Relaxed structures: Bi2SbTe3

In Bi2SbTe3, every Bi atom was replaced by As or Mo. Each began in the structure of Bi2SbTe3, and the atoms and the lattice relaxed within its symmetry.

Bi2SbTe3 (P3m1), relaxed in PBE+D3(BJ) (VASP):
{"group": "P3m1", "cell": {"a": 4.378, "c": 23.792}, "sites": [["Bi", "1a", 0, 0, 0.1224], ["Bi", "1b", "1/3", "2/3", 0.2925], ["Bi", "1c", "2/3", "1/3", 0.47], ["Bi", "1c", "2/3", "1/3", 0.7083], ["Sb", "1a", 0, 0, 0.8734], ["Sb", "1b", "1/3", "2/3", 0.5378], ["Te", "1a", 0, 0, 0.3664], ["Te", "1a", 0, 0, 0.6347], ["Te", "1b", "1/3", "2/3", 0.0496], ["Te", "1b", "1/3", "2/3", 0.7935], ["Te", "1c", "2/3", "1/3", 0.2086], ["Te", "1c", "2/3", "1/3", 0.9428]]}

Mo2SbTe3 (P3m1), held on the lattice of Bi2SbTe3, spin-polarized, relaxed in PBE+D3(BJ) (VASP):
{"group": "P3m1", "cell": {"a": 4.382, "c": 23.681}, "sites": [["Mo", "1a", 0, 0, 0.2685], ["Mo", "1b", "1/3", "2/3", 0.3539], ["Mo", "1c", "2/3", "1/3", 0.4225], ["Mo", "1c", "2/3", "1/3", 0.6441], ["Sb", "1a", 0, 0, 0.7895], ["Sb", "1b", "1/3", "2/3", 0.478], ["Te", "1a", 0, 0, 0.3887], ["Te", "1a", 0, 0, 0.5893], ["Te", "1b", "1/3", "2/3", 0.2053], ["Te", "1b", "1/3", "2/3", 0.7045], ["Te", "1c", "2/3", "1/3", 0.2996], ["Te", "1c", "2/3", "1/3", 0.856]]}
